Relaxed structures: Pd9AgZn2

One point defect at a time was put into Pd9AgZn2: Ag-on-Zn antisite; Ag-on-Pd antisite (site 2 of 4). The perfect cell has 48 atoms. Its lattice was held, and the atoms relaxed.

Pd9AgZn2 (P4/mmm), relaxed in r2SCAN:
{"group": "P4/mmm", "cell": {"a": 3.92, "c": 11.561}, "sites": [["Ag", "1c", 0.5, 0.5, 0], ["Pd", "1a", 0, 0, 0], ["Pd", "2e", 0, 0.5, 0.5], ["Pd", "2g", 0, 0, 0.3363], ["Pd", "4i", 0, 0.5, 0.1739], ["Zn", "2h", 0.5, 0.5, 0.3367]]}

Pd9AgZn2 (P4/mmm), relaxed in PBEsol:
{"group": "P4/mmm", "cell": {"a": 3.884, "c": 11.501}, "sites": [["Ag", "1c", 0.5, 0.5, 0], ["Pd", "1a", 0, 0, 0], ["Pd", "2e", 0, 0.5, 0.5], ["Pd", "2g", 0, 0, 0.3358], ["Pd", "4i", 0, 0.5, 0.1728], ["Zn", "2h", 0.5, 0.5, 0.3364]]}

A neutral Ag-on-Zn antisite in Pd9AgZn2 (P4/mmm), 48-atom cell, relaxed in r2SCAN:
{"group": "I4mm", "cell": {"a": 7.84, "c": 23.122}, "sites": [["Ag", "2a", 0, 0, 0.2505], ["Ag", "2a", 0, 0, 0.4186], ["Ag", "2a", 0, 0, 0.7494], ["Ag", "4b", 0, 0.5, 0.2492], ["Pd", "8c", 0.2473, 0.2473, 0.9182], ["Pd", "8c", 0.2491, 0.2491, 0.0822], ["Pd", "8c", 0.2498, 0.2498, 0.7495], ["Pd", "8d", 0, 0.2487, 0.0003], ["Pd", "8d", 0, 0.2492, 0.8363], ["Pd", "8d", 0, 0.2496, 0.1633], ["Pd", "8d", 0, 0.2497, 0.6628], ["Pd", "8d", 0, 0.2544, 0.3356], ["Pd", "8d", 0, 0.2549, 0.5016], ["Zn", "2a", 0, 0, 0.0824], ["Zn", "2a", 0, 0, 0.5814], ["Zn", "2a", 0, 0, 0.9178], ["Zn", "4b", 0, 0.5, 0.0827], ["Zn", "4b", 0, 0.5, 0.418]]}

A neutral Ag-on-Zn antisite in Pd9AgZn2 (P4/mmm), 48-atom cell, relaxed in PBEsol:
{"group": "I4mm", "cell": {"a": 7.767, "c": 23.001}, "sites": [["Ag", "2a", 0, 0, 0.2504], ["Ag", "2a", 0, 0, 0.4183], ["Ag", "2a", 0, 0, 0.7495], ["Ag", "4b", 0, 0.5, 0.2493], ["Pd", "8c", 0.2475, 0.2475, 0.9179], ["Pd", "8c", 0.2492, 0.2492, 0.0824], ["Pd", "8c", 0.2498, 0.2498, 0.7496], ["Pd", "8d", 0, 0.2489, 0.0003], ["Pd", "8d", 0, 0.2493, 0.8359], ["Pd", "8d", 0, 0.2496, 0.1638], ["Pd", "8d", 0, 0.2498, 0.6634], ["Pd", "8d", 0, 0.2538, 0.3353], ["Pd", "8d", 0, 0.2542, 0.5014], ["Zn", "2a", 0, 0, 0.0824], ["Zn", "2a", 0, 0, 0.5815], ["Zn", "2a", 0, 0, 0.9179], ["Zn", "4b", 0, 0.5, 0.0827], ["Zn", "4b", 0, 0.5, 0.418]]}

A neutral Ag-on-Pd antisite (site 2 of 4) in Pd9AgZn2 (P4/mmm), 48-atom cell, relaxed in r2SCAN:
{"group": "Immm", "cell": {"a": 7.84, "b": 7.84, "c": 23.122}, "sites": [["Ag", "2b", 0, 0.5, 0.5], ["Ag", "8l", 0, 0.2503, 0.2503], ["Pd", "2a", 0, 0, 0], ["Pd", "2c", 0, 0, 0.5], ["Pd", "2d", 0, 0.5, 0], ["Pd", "4i", 0, 0, 0.1642], ["Pd", "4i", 0, 0, 0.3365], ["Pd", "4j", 0, 0.5, 0.1632], ["Pd", "4j", 0, 0.5, 0.3372], ["Pd", "8m", 0.2485, 0, 0.0822], ["Pd", "8m", 0.2493, 0.5, 0.0819], ["Pd", "8m", 0.2495, 0.5, 0.2499], ["Pd", "8n", 0.2495, 0.25, 0.5], ["Pd", "16o", 0.2493, 0.2499, 0.1632], ["Zn", "8l", 0, 0.2455, 0.4169], ["Zn", "8l", 0, 0.2496, 0.0817]]}

A neutral Ag-on-Pd antisite (site 2 of 4) in Pd9AgZn2 (P4/mmm), 48-atom cell, relaxed in PBEsol:
{"group": "Immm", "cell": {"a": 7.767, "b": 7.767, "c": 23.001}, "sites": [["Ag", "2a", 0, 0, 0], ["Ag", "8l", 0, 0.2497, 0.2498], ["Pd", "2b", 0, 0.5, 0.5], ["Pd", "2c", 0, 0, 0.5], ["Pd", "2d", 0, 0.5, 0], ["Pd", "4i", 0, 0, 0.1634], ["Pd", "4i", 0, 0, 0.3362], ["Pd", "4j", 0, 0.5, 0.164], ["Pd", "4j", 0, 0.5, 0.3354], ["Pd", "8m", 0.2485, 0.5, 0.4175], ["Pd", "8m", 0.2495, 0, 0.4178], ["Pd", "8m", 0.2496, 0, 0.2501], ["Pd", "8n", 0.2498, 0.2498, 0.5], ["Pd", "16o", 0.2496, 0.25, 0.3363], ["Zn", "8l", 0, 0.2502, 0.4181], ["Zn", "8l", 0, 0.2536, 0.0829]]}
